Relaxed structures: Ta2MoSe4Te2

In Ta2MoSe4Te2, one Te atom in 8 (site 2 of 2) was replaced by Cl or Sb. All runs used one cell of 36 atoms, in which the atoms and the lattice relaxed.

Cl substituting for Te (site 2 of 2) in Ta2MoSe4Te2 (P3m1), 1 in 8, relaxed in r2SCAN+rVV10:
{"group": "P3m1", "cell": {"a": 6.929, "c": 20.34}, "sites": [["Cl", "1a", 0, 0, 0.7193], ["Mo", "1b", "1/3", "2/3", 0.6449], ["Mo", "3d", 0.3272, 0.1636, 0.6456], ["Se", "1a", 0, 0, 0.0841], ["Se", "1a", 0, 0, 0.9138], ["Se", "1b", "1/3", "2/3", 0.2335], ["Se", "1b", "1/3", "2/3", 0.403], ["Se", "3d", 0.3355, 0.1678, 0.3981], ["Se", "3d", 0.3366, 0.1683, 0.2381], ["Se", "3d", 0.5011, 0.0023, 0.9198], ["Se", "3d", 0.5017, 0.0035, 0.0796], ["Ta", "1a", 0, 0, 0.3175], ["Ta", "1b", "1/3", "2/3", 0.0002], ["Ta", "3d", 0.0151, 0.5076, 0.3179], ["Ta", "3d", 0.3179, 0.1589, 0.9996], ["Te", "1a", 0, 0, 0.5521], ["Te", "3d", 0.0003, 0.5002, 0.7352], ["Te", "3d", 0.5019, 0.0038, 0.5558]]}

Cl substituting for Te (site 2 of 2) in Ta2MoSe4Te2 (P3m1), 1 in 8, relaxed in rVV10:
{"group": "P3m1", "cell": {"a": 7.025, "c": 20.402}, "sites": [["Cl", "1a", 0, 0, 0.722], ["Mo", "1b", "1/3", "2/3", 0.6464], ["Mo", "3d", 0.3272, 0.1636, 0.6472], ["Se", "1a", 0, 0, 0.0841], ["Se", "1a", 0, 0, 0.9119], ["Se", "1b", "1/3", "2/3", 0.2323], ["Se", "1b", "1/3", "2/3", 0.4027], ["Se", "3d", 0.335, 0.1675, 0.3989], ["Se", "3d", 0.3359, 0.1679, 0.2358], ["Se", "3d", 0.501, 0.002, 0.9176], ["Se", "3d", 0.5016, 0.0032, 0.0803], ["Ta", "1a", 0, 0, 0.3168], ["Ta", "1b", "1/3", "2/3", 0.9994], ["Ta", "3d", 0.0112, 0.5056, 0.3171], ["Ta", "3d", 0.3198, 0.1599, 0.9988], ["Te", "1a", 0, 0, 0.5523], ["Te", "3d", 0.0003, 0.5002, 0.7382], ["Te", "3d", 0.5018, 0.0036, 0.556]]}

Sb substituting for Te (site 2 of 2) in Ta2MoSe4Te2 (P3m1), 1 in 8, relaxed in r2SCAN+rVV10:
{"group": "P3m1", "cell": {"a": 6.935, "c": 20.734}, "sites": [["Mo", "1b", "1/3", "2/3", 0.644], ["Mo", "3d", 0.3216, 0.1608, 0.6433], ["Sb", "1a", 0, 0, 0.7391], ["Se", "1a", 0, 0, 0.085], ["Se", "1a", 0, 0, 0.9192], ["Se", "1b", "1/3", "2/3", 0.2328], ["Se", "1b", "1/3", "2/3", 0.3984], ["Se", "3d", 0.3356, 0.1678, 0.3943], ["Se", "3d", 0.336, 0.168, 0.2368], ["Se", "3d", 0.5011, 0.0022, 0.9231], ["Se", "3d", 0.5012, 0.0025, 0.0807], ["Ta", "1a", 0, 0, 0.3153], ["Ta", "1b", "1/3", "2/3", 0.002], ["Ta", "3d", 0.0135, 0.5067, 0.3155], ["Ta", "3d", 0.3193, 0.1596, 0.0019], ["Te", "1a", 0, 0, 0.5524], ["Te", "3d", 0.5, 0.0001, 0.7313], ["Te", "3d", 0.5005, 0.0011, 0.5563]]}

Sb substituting for Te (site 2 of 2) in Ta2MoSe4Te2 (P3m1), 1 in 8, relaxed in rVV10:
{"group": "P3m1", "cell": {"a": 7.023, "c": 20.736}, "sites": [["Mo", "1b", "1/3", "2/3", 0.6454], ["Mo", "3d", 0.3224, 0.1612, 0.6447], ["Sb", "1a", 0, 0, 0.7424], ["Se", "1a", 0, 0, 0.0828], ["Se", "1a", 0, 0, 0.9194], ["Se", "1b", "1/3", "2/3", 0.2338], ["Se", "1b", "1/3", "2/3", 0.3969], ["Se", "3d", 0.3335, 0.1667, 0.2339], ["Se", "3d", 0.3336, 0.1668, 0.3966], ["Se", "3d", 0.5001, 0.0001, 0.0821], ["Se", "3d", 0.5001, 0.0002, 0.9194], ["Ta", "1a", 0, 0, 0.3151], ["Ta", "1b", "1/3", "2/3", 0.0007], ["Ta", "3d", 0.0007, 0.5003, 0.3152], ["Ta", "3d", 0.3318, 0.1659, 0.0008], ["Te", "1a", 0, 0, 0.5523], ["Te", "3d", 0.5, 0.0001, 0.7344], ["Te", "3d", 0.5005, 0.0011, 0.5558]]}
